Relaxed structures: CaCdO2

In CaCdO2, every Ca atom was replaced by Mg, Co or Hg. Each began in the structure of CaCdO2, and the atoms and the lattice relaxed within its symmetry.

CaCdO2 (P4/nmm), relaxed in r2SCAN (our DFT code):
{"group": "P4/nmm", "origin": 2, "cell": {"a": 3.369, "c": 9.422}, "sites": [["Ca", "2c", 0.25, 0.25, 0.1299], ["Cd", "2c", 0.25, 0.25, 0.6231], ["O", "2c", 0.25, 0.25, 0.3781], ["O", "2c", 0.25, 0.25, 0.8753]]}

CaCdO2 (P4/nmm), relaxed in PBEsol (our DFT code):
{"group": "P4/nmm", "origin": 2, "cell": {"a": 3.356, "c": 9.366}, "sites": [["Ca", "2c", 0.25, 0.25, 0.1302], ["Cd", "2c", 0.25, 0.25, 0.6236], ["O", "2c", 0.25, 0.25, 0.3783], ["O", "2c", 0.25, 0.25, 0.8761]]}

CaCdO2 (P4/nmm), relaxed in LDA (VASP):
{"group": "P4/nmm", "origin": 2, "cell": {"a": 3.325, "c": 9.287}, "sites": [["Ca", "2c", 0.25, 0.25, 0.1299], ["Cd", "2c", 0.25, 0.25, 0.6244], ["O", "2c", 0.25, 0.25, 0.3782], ["O", "2c", 0.25, 0.25, 0.8768]]}

CaCdO2 (P4/nmm), relaxed in SOGGA (VASP):
{"group": "P4/nmm", "origin": 2, "cell": {"a": 3.357, "c": 9.378}, "sites": [["Ca", "2c", 0.25, 0.25, 0.1302], ["Cd", "2c", 0.25, 0.25, 0.6237], ["O", "2c", 0.25, 0.25, 0.3781], ["O", "2c", 0.25, 0.25, 0.8763]]}

MgCdO2 (P4/nmm), relaxed in r2SCAN (our DFT code):
{"group": "P4/nmm", "origin": 2, "cell": {"a": 3.192, "c": 8.969}, "sites": [["Cd", "2c", 0.25, 0.25, 0.6323], ["Mg", "2c", 0.25, 0.25, 0.1156], ["O", "2c", 0.25, 0.25, 0.3552], ["O", "2c", 0.25, 0.25, 0.8892]]}

MgCdO2 (P4/nmm), relaxed in PBEsol (our DFT code):
{"group": "P4/nmm", "origin": 2, "cell": {"a": 3.187, "c": 8.964}, "sites": [["Cd", "2c", 0.25, 0.25, 0.6318], ["Mg", "2c", 0.25, 0.25, 0.1164], ["O", "2c", 0.25, 0.25, 0.3561], ["O", "2c", 0.25, 0.25, 0.8887]]}

MgCdO2 (P4/nmm), relaxed in LDA (VASP):
{"group": "P4/nmm", "origin": 2, "cell": {"a": 3.162, "c": 8.87}, "sites": [["Cd", "2c", 0.25, 0.25, 0.6317], ["Mg", "2c", 0.25, 0.25, 0.1162], ["O", "2c", 0.25, 0.25, 0.3554], ["O", "2c", 0.25, 0.25, 0.8891]]}

MgCdO2 (P4/nmm), relaxed in SOGGA (VASP):
{"group": "P4/nmm", "origin": 2, "cell": {"a": 3.19, "c": 8.949}, "sites": [["Cd", "2c", 0.25, 0.25, 0.6313], ["Mg", "2c", 0.25, 0.25, 0.1164], ["O", "2c", 0.25, 0.25, 0.3557], ["O", "2c", 0.25, 0.25, 0.8889]]}

CdCoO2 (P4/nmm), spin-polarized, not the ground state, unstable to distortion according to a learned potential, relaxed in PBEsol (our DFT code):
{"group": "P4/nmm", "origin": 2, "cell": {"a": 3.17, "c": 8.929}, "sites": [["Cd", "2c", 0.25, 0.25, 0.6316], ["Co", "2c", 0.25, 0.25, 0.1046], ["O", "2c", 0.25, 0.25, 0.3435], ["O", "2c", 0.25, 0.25, 0.8883]]}

CdCoO2 (P4/nmm), spin-polarized, not the ground state, unstable to distortion according to a learned potential, relaxed in LDA (VASP):
{"group": "P4/nmm", "origin": 2, "cell": {"a": 3.138, "c": 8.851}, "sites": [["Cd", "2c", 0.25, 0.25, 0.6307], ["Co", "2c", 0.25, 0.25, 0.1046], ["O", "2c", 0.25, 0.25, 0.3408], ["O", "2c", 0.25, 0.25, 0.8891]]}

CdCoO2 (P4/nmm), spin-polarized, not the ground state, unstable to distortion according to a learned potential, relaxed in SOGGA (VASP):
{"group": "P4/nmm", "origin": 2, "cell": {"a": 3.169, "c": 8.915}, "sites": [["Cd", "2c", 0.25, 0.25, 0.6305], ["Co", "2c", 0.25, 0.25, 0.1045], ["O", "2c", 0.25, 0.25, 0.3414], ["O", "2c", 0.25, 0.25, 0.8886]]}

CdHgO2 (P4/nmm), unstable to distortion according to a learned potential, relaxed in r2SCAN (our DFT code):
{"group": "P4/nmm", "origin": 2, "cell": {"a": 3.355, "c": 9.746}, "sites": [["Cd", "2c", 0.25, 0.25, 0.6215], ["Hg", "2c", 0.25, 0.25, 0.129], ["O", "2c", 0.25, 0.25, 0.3817], ["O", "2c", 0.25, 0.25, 0.8667]]}

CdHgO2 (P4/nmm), unstable to distortion according to a learned potential, relaxed in PBEsol (our DFT code):
{"group": "P4/nmm", "origin": 2, "cell": {"a": 3.342, "c": 9.7}, "sites": [["Cd", "2c", 0.25, 0.25, 0.6216], ["Hg", "2c", 0.25, 0.25, 0.1288], ["O", "2c", 0.25, 0.25, 0.3812], ["O", "2c", 0.25, 0.25, 0.8676]]}

CdHgO2 (P4/nmm), unstable to distortion according to a learned potential, relaxed in LDA (VASP):
{"group": "P4/nmm", "origin": 2, "cell": {"a": 3.322, "c": 9.608}, "sites": [["Cd", "2c", 0.25, 0.25, 0.6218], ["Hg", "2c", 0.25, 0.25, 0.1286], ["O", "2c", 0.25, 0.25, 0.381], ["O", "2c", 0.25, 0.25, 0.8677]]}

CdHgO2 (P4/nmm), unstable to distortion according to a learned potential, relaxed in SOGGA (VASP):
{"group": "P4/nmm", "origin": 2, "cell": {"a": 3.347, "c": 9.674}, "sites": [["Cd", "2c", 0.25, 0.25, 0.622], ["Hg", "2c", 0.25, 0.25, 0.1283], ["O", "2c", 0.25, 0.25, 0.3807], ["O", "2c", 0.25, 0.25, 0.8683]]}
